Relaxed structures: TaNbN2

In TaNbN2, one N atom in 18 (next to 2 Nb and 3 Ta) was replaced by C or P. All runs used one cell of 36 atoms, in which the atoms and the lattice relaxed.

C substituting for N (next to 2 Nb and 3 Ta) in TaNbN2 (P-6), 1 in 18, relaxed in PBEsol:
36
Lattice="2.5927 4.4897 -5.7878 2.605 -4.4968 -5.7878 -5.1976 0.0071 -5.7878" pbc="T T T"
Ta -0.012 -0.021 -14.47
N -1.56 -2.727 -11.568
N 1.011 -1.776 -11.578
N -2.043 0.013 -11.578
Nb -0.002 -0.004 -11.577
N 3.155 0.014 -11.578
N 1.03 1.757 -11.577
N -1.587 2.726 -11.578
Ta 0.001 -2.996 -10.134
Nb -2.595 -1.496 -10.135
Nb 2.599 -1.503 -10.129
Ta -2.6 1.498 -10.126
Ta 2.597 1.498 -10.134
Nb 0 2.997 -10.136
N -1.576 -2.754 -8.682
N 0.994 -1.758 -8.682
N -2.018 0.007 -8.682
Ta 0.004 0.005 -8.681
N 3.155 0.022 -8.682
N 1.029 1.757 -8.682
N -1.577 2.729 -8.682
Ta 0 -2.996 -7.231
Nb -2.594 -1.498 -7.229
Nb 2.598 -1.504 -7.235
Ta -2.601 1.497 -7.237
Ta 2.6 1.499 -7.228
Nb -0.001 3 -7.227
N 1.008 -1.775 -5.783
Nb -5.196 0.009 -5.788
N -2.042 0.011 -5.783
Nb 0.002 0.003 -5.784
N 1.034 1.765 -5.794
N 1.018 -1.769 -2.894
N -2.043 0.022 -2.894
Ta -0.009 -0.012 -2.893
C 1.026 1.769 -2.894

P substituting for N (next to 2 Nb and 3 Ta) in TaNbN2 (P-6), 1 in 18, relaxed in PBEsol:
36
Lattice="2.618 4.5372 -5.8255 2.6296 -4.5438 -5.8255 -5.2477 0.0067 -5.8256" pbc="T T T"
Ta -0.011 -0.019 -14.569
Nb 0.006 0.008 -11.666
N 3.197 0.048 -11.688
N 1.044 1.779 -11.662
N -1.582 2.777 -11.687
N -1.567 -2.755 -11.635
N 1.018 -1.773 -11.643
N -2.04 0.026 -11.643
Nb 2.568 -1.41 -10.264
Ta -2.505 1.518 -10.253
Ta -0.01 -3.017 -10.184
Nb -2.605 -1.516 -10.187
Ta 2.621 1.513 -10.208
Nb -0.001 3.029 -10.209
N -1.595 -2.79 -8.736
N 0.979 -1.746 -8.736
N -1.999 0.007 -8.736
Ta 0.014 0.02 -8.734
N 3.184 0.03 -8.742
N 1.047 1.785 -8.741
N -1.585 2.762 -8.741
Ta -0.008 -3.008 -7.28
Nb -2.6 -1.512 -7.279
Ta 2.624 1.512 -7.283
Nb -0.004 3.032 -7.282
Nb 2.558 -1.424 -7.209
Ta -2.512 1.502 -7.219
N 1.006 -1.777 -5.799
N -2.04 0.012 -5.798
Nb 0.01 0.015 -5.797
N 1.059 1.796 -5.83
N 1.053 -1.862 -2.912
Ta -0.155 -0.266 -2.912
N -2.139 0.01 -2.912
P 0.959 1.687 -2.913
Nb 0.006 0.008 -0.013
